Relaxed structures: MgO

One point defect at a time was put into MgO: O vacancy; O interstitial; H interstitial. The perfect cell has 32 atoms. Its lattice was held, and the atoms relaxed.

A neutral O vacancy in MgO (F-43m), 32-atom cell, relaxed in r2SCAN (VASP):
{"group": "I-43m", "cell": {"a": 9.116}, "sites": [["Mg", "8c", 0.1257, 0.1257, 0.1257], ["Mg", "24g", 0.1245, 0.1245, 0.6254], ["O", "6b", 0, 0, 0.5], ["O", "24g", 0.0005, 0.2504, 0.2504]]}

A neutral O vacancy in MgO (F-43m), 32-atom cell, relaxed in PBE (VASP):
{"group": "I-43m", "cell": {"a": 9.215}, "sites": [["Mg", "8c", 0.126, 0.126, 0.126], ["Mg", "24g", 0.1244, 0.1244, 0.6255], ["O", "6b", 0, 0, 0.5], ["O", "24g", 0.0005, 0.2504, 0.2504]]}

A neutral O interstitial in MgO (F-43m), 32-atom cell, relaxed in r2SCAN (VASP):
{"group": "Fmm2", "cell": {"a": 12.892, "b": 12.892, "c": 9.116}, "sites": [["Mg", "8c", 0, 0.1215, 0.875], ["Mg", "8c", 0, 0.1438, 0.3547], ["Mg", "8d", 0.1261, 0, 0.1221], ["Mg", "8d", 0.1269, 0, 0.6314], ["Mg", "16e", 0.126, 0.2467, 0.6212], ["Mg", "16e", 0.2479, 0.1252, 0.3758], ["O", "4a", 0, 0, 0.0014], ["O", "8b", 0.25, 0.25, 0.4985], ["O", "8c", 0, 0.0584, 0.5255], ["O", "8c", 0, 0.2436, 0.9993], ["O", "8d", 0.2472, 0, 0.4999], ["O", "16e", 0.1266, 0.1266, 0.2438], ["O", "16e", 0.1272, 0.126, 0.7556]]}

A neutral O interstitial in MgO (F-43m), 32-atom cell, relaxed in PBE (VASP):
{"group": "Fmm2", "cell": {"a": 13.032, "b": 13.032, "c": 9.215}, "sites": [["Mg", "8c", 0, 0.1216, 0.8747], ["Mg", "8c", 0, 0.1434, 0.3548], ["Mg", "8d", 0.126, 0, 0.1218], ["Mg", "8d", 0.1273, 0, 0.6317], ["Mg", "16e", 0.126, 0.2468, 0.6212], ["Mg", "16e", 0.2478, 0.1253, 0.3758], ["O", "4a", 0, 0, 0.0009], ["O", "8b", 0.25, 0.25, 0.4986], ["O", "8c", 0, 0.0583, 0.5258], ["O", "8c", 0, 0.2437, 0.9992], ["O", "8d", 0.2474, 0, 0.4998], ["O", "16e", 0.1264, 0.1265, 0.2438], ["O", "16e", 0.1274, 0.1261, 0.7556]]}

A neutral H interstitial in MgO (F-43m), 32-atom cell, relaxed in r2SCAN (VASP):
{"group": "R3m", "cell": {"a": 12.892, "c": 7.895}, "sites": [["H", "3a", 0, 0, 0.9067], ["Mg", "3a", 0, 0, 0.4908], ["Mg", "9b", 0.0002, 0.5001, 0.4947], ["Mg", "9b", 0.0837, 0.1674, 0.163], ["Mg", "9b", 0.1833, 0.0917, 0.83], ["Mg", "18c", 0.0845, 0.4158, 0.1593], ["O", "3a", 0, 0, 0.78], ["O", "9b", 0.0011, 0.5005, 0.7433], ["O", "9b", 0.0829, 0.1658, 0.4143], ["O", "9b", 0.1655, 0.0828, 0.0767], ["O", "18c", 0.0006, 0.2523, 0.7417]]}

A neutral H interstitial in MgO (F-43m), 32-atom cell, relaxed in PBE (VASP):
{"group": "R3m", "cell": {"a": 13.032, "c": 7.98}, "sites": [["H", "3a", 0, 0, 0.9084], ["Mg", "3a", 0, 0, 0.4878], ["Mg", "9b", 0.0004, 0.5002, 0.4947], ["Mg", "9b", 0.0838, 0.1675, 0.1626], ["Mg", "9b", 0.1836, 0.0918, 0.8302], ["Mg", "18c", 0.0845, 0.4158, 0.1594], ["O", "3a", 0, 0, 0.782], ["O", "9b", 0.001, 0.5005, 0.7433], ["O", "9b", 0.083, 0.166, 0.414], ["O", "9b", 0.1657, 0.0829, 0.0769], ["O", "18c", 0.0006, 0.2524, 0.7417]]}
